Relaxed structures: Li2AgAl

One point defect at a time was put into Li2AgAl: Al-on-Li antisite (next to 4 Al and 4 Li); Li vacancy (next to 4 Ag and 4 Li); Ag-on-Al antisite. The perfect cell has 32 atoms. Its lattice was held, and the atoms relaxed.

A neutral Al-on-Li antisite (next to 4 Al and 4 Li) in Li2AgAl (F-43m), 32-atom cell, relaxed in PBEsol (VASP):
{"group": "F-43m", "cell": {"a": 12.452}, "sites": [["Ag", "4a", 0, 0, 0], ["Ag", "4b", 0, 0, 0.5], ["Ag", "24g", 0.0005, 0.25, 0.75], ["Al", "4d", 0.25, 0.25, 0.75], ["Al", "16e", 0.1244, 0.1244, 0.6244], ["Al", "16e", 0.1249, 0.1249, 0.1249], ["Li", "4c", 0.25, 0.25, 0.25], ["Li", "16e", 0.1237, 0.1237, 0.8763], ["Li", "16e", 0.1253, 0.1253, 0.3747], ["Li", "24f", 0, 0, 0.2501]]}

A neutral Li vacancy (next to 4 Ag and 4 Li) in Li2AgAl (F-43m), 32-atom cell, relaxed in PBEsol (VASP):
{"group": "F-43m", "cell": {"a": 12.452}, "sites": [["Ag", "16e", 0.1249, 0.1249, 0.3751], ["Ag", "16e", 0.1258, 0.1258, 0.8742], ["Al", "4a", 0, 0, 0], ["Al", "4b", 0, 0, 0.5], ["Al", "24g", 0.0054, 0.25, 0.25], ["Li", "4c", 0.25, 0.25, 0.25], ["Li", "16e", 0.1236, 0.1236, 0.1236], ["Li", "16e", 0.1354, 0.1354, 0.6354], ["Li", "24f", 0, 0, 0.2527]]}

A neutral Ag-on-Al antisite in Li2AgAl (F-43m), 32-atom cell, relaxed in PBEsol (VASP):
{"group": "F-43m", "cell": {"a": 12.452}, "sites": [["Ag", "4a", 0, 0, 0], ["Ag", "16e", 0.1247, 0.1247, 0.3753], ["Ag", "16e", 0.1301, 0.1301, 0.8699], ["Al", "4b", 0, 0, 0.5], ["Al", "24g", 0.0023, 0.25, 0.25], ["Li", "4c", 0.25, 0.25, 0.25], ["Li", "4d", 0.25, 0.25, 0.75], ["Li", "16e", 0.1225, 0.1225, 0.1225], ["Li", "16e", 0.1248, 0.1248, 0.6248], ["Li", "24f", 0, 0, 0.2497]]}
